Relaxed structures: GaAl2BAs4

A uniaxial stress strained GaAl2BAs4 along [100]. Positive strain is tensile. Indices refer to the conventional cell of the ordered crystal (Cm). The atoms and the rest of the lattice relaxed, so that the only stress is the imposed one.

GaAl2BAs4 (Cm), relaxed in LDA (CP2K):
{"group": "Cm", "cell": {"a": 14.152, "b": 3.803, "c": 6.631, "beta": 117.05}, "sites": [["Al", "2a", 0.2498, 0, 0.9191], ["Al", "2a", 0.4917, 0, 0.8278], ["As", "2a", 0.0611, 0, 0.7337], ["As", "2a", 0.0779, 0.5, 0.2389], ["As", "2a", 0.2983, 0, 0.6038], ["As", "2a", 0.3104, 0.5, 0.1716], ["B", "2a", 0.2468, 0.5, 0.4059], ["Ga", "2a", 0.004, 0, 0.3393]]}

GaAl2BAs4 (Cm), +0.8% uniaxial strain along [100], relaxed in r2SCAN (VASP):
{"group": "Cm", "cell": {"a": 14.412, "b": 3.837, "c": 6.704, "beta": 117.48}, "sites": [["Al", "2a", 0.2489, 0, 0.9185], ["Al", "2a", 0.4924, 0, 0.8271], ["As", "2a", 0.0611, 0, 0.7325], ["As", "2a", 0.0776, 0.5, 0.2389], ["As", "2a", 0.2993, 0, 0.6077], ["As", "2a", 0.3103, 0.5, 0.1711], ["B", "2a", 0.2469, 0.5, 0.4061], ["Ga", "2a", 0.0036, 0, 0.3379]]}

GaAl2BAs4 (Cm), +0.8% uniaxial strain along [100], relaxed in PBEsol (VASP):
{"group": "Cm", "cell": {"a": 14.386, "b": 3.826, "c": 6.699, "beta": 117.4}, "sites": [["Al", "2a", 0.2495, 0, 0.9187], ["Al", "2a", 0.4914, 0, 0.8273], ["As", "2a", 0.0612, 0, 0.7327], ["As", "2a", 0.0783, 0.5, 0.2395], ["As", "2a", 0.298, 0, 0.604], ["As", "2a", 0.3107, 0.5, 0.1733], ["B", "2a", 0.2469, 0.5, 0.4061], ["Ga", "2a", 0.0039, 0, 0.3384]]}

GaAl2BAs4 (Cm), +1.6% uniaxial strain along [100], relaxed in r2SCAN (VASP):
{"group": "Cm", "cell": {"a": 14.457, "b": 3.832, "c": 6.71, "beta": 117.32}, "sites": [["Al", "2a", 0.2485, 0, 0.5787], ["Al", "2a", 0.4924, 0, 0.1585], ["As", "2a", 0.0612, 0, 0.39], ["As", "2a", 0.0778, 0.5, 0.9167], ["As", "2a", 0.2994, 0, 0.9899], ["As", "2a", 0.3103, 0.5, 0.4488], ["B", "2a", 0.247, 0.5, 0.0874], ["Ga", "2a", 0.0035, 0, 0.6701]]}

GaAl2BAs4 (Cm), +1.6% uniaxial strain along [100], relaxed in PBEsol (VASP):
{"group": "Cm", "cell": {"a": 14.452, "b": 3.821, "c": 6.705, "beta": 117.41}, "sites": [["Al", "2a", 0.2491, 0, 0.5799], ["Al", "2a", 0.4914, 0, 0.1563], ["As", "2a", 0.0613, 0, 0.3899], ["As", "2a", 0.0785, 0.5, 0.9175], ["As", "2a", 0.2981, 0, 0.9912], ["As", "2a", 0.3108, 0.5, 0.4476], ["B", "2a", 0.247, 0.5, 0.0876], ["Ga", "2a", 0.0038, 0, 0.67]]}

GaAl2BAs4 (Cm), +2.4% uniaxial strain along [100], relaxed in r2SCAN (VASP):
{"group": "Cm", "cell": {"a": 14.455, "b": 3.827, "c": 6.717, "beta": 116.79}, "sites": [["Al", "2a", 0.2481, 0, 0.5783], ["Al", "2a", 0.4923, 0, 0.1591], ["As", "2a", 0.0613, 0, 0.3901], ["As", "2a", 0.0779, 0.5, 0.917], ["As", "2a", 0.2995, 0, 0.9892], ["As", "2a", 0.3103, 0.5, 0.4484], ["B", "2a", 0.2471, 0.5, 0.0873], ["Ga", "2a", 0.0034, 0, 0.6706]]}

GaAl2BAs4 (Cm), +2.4% uniaxial strain along [100], relaxed in PBEsol (VASP):
{"group": "Cm", "cell": {"a": 14.446, "b": 3.816, "c": 6.711, "beta": 116.87}, "sites": [["Al", "2a", 0.2487, 0, 0.5796], ["Al", "2a", 0.4913, 0, 0.157], ["As", "2a", 0.0615, 0, 0.39], ["As", "2a", 0.0787, 0.5, 0.9177], ["As", "2a", 0.2982, 0, 0.9905], ["As", "2a", 0.3108, 0.5, 0.4471], ["B", "2a", 0.247, 0.5, 0.0876], ["Ga", "2a", 0.0037, 0, 0.6706]]}

GaAl2BAs4 (Cm), +2.4% uniaxial strain along [100], relaxed in LDA (CP2K):
{"group": "Cm", "cell": {"a": 14.315, "b": 3.787, "c": 6.649, "beta": 116.82}, "sites": [["Al", "2a", 0.2487, 0, 0.5794], ["Al", "2a", 0.4915, 0, 0.1577], ["As", "2a", 0.0616, 0, 0.3892], ["As", "2a", 0.0784, 0.5, 0.9178], ["As", "2a", 0.2986, 0, 0.9903], ["As", "2a", 0.3106, 0.5, 0.4477], ["B", "2a", 0.247, 0.5, 0.0876], ["Ga", "2a", 0.0037, 0, 0.6704]]}

GaAl2BAs4 (Cm), +2.4% uniaxial strain along [100], other dimensions held, relaxed in r2SCAN (VASP):
{"group": "Cm", "cell": {"a": 14.58, "b": 3.842, "c": 6.731, "beta": 117.2}, "sites": [["Al", "2a", 0.2479, 0, 0.5776], ["Al", "2a", 0.4924, 0, 0.1585], ["As", "2a", 0.0612, 0, 0.3902], ["As", "2a", 0.078, 0.5, 0.9172], ["As", "2a", 0.2996, 0, 0.9896], ["As", "2a", 0.3104, 0.5, 0.4491], ["B", "2a", 0.2471, 0.5, 0.0876], ["Ga", "2a", 0.0036, 0, 0.6702]]}

GaAl2BAs4 (Cm), +2.4% uniaxial strain along [100], other dimensions held, relaxed in PBEsol (VASP):
{"group": "Cm", "cell": {"a": 14.581, "b": 3.83, "c": 6.73, "beta": 117.33}, "sites": [["Al", "2a", 0.2485, 0, 0.5787], ["Al", "2a", 0.4913, 0, 0.1563], ["As", "2a", 0.0613, 0, 0.3901], ["As", "2a", 0.0788, 0.5, 0.9182], ["As", "2a", 0.2983, 0, 0.9909], ["As", "2a", 0.3109, 0.5, 0.4478], ["B", "2a", 0.247, 0.5, 0.0878], ["Ga", "2a", 0.0039, 0, 0.6702]]}
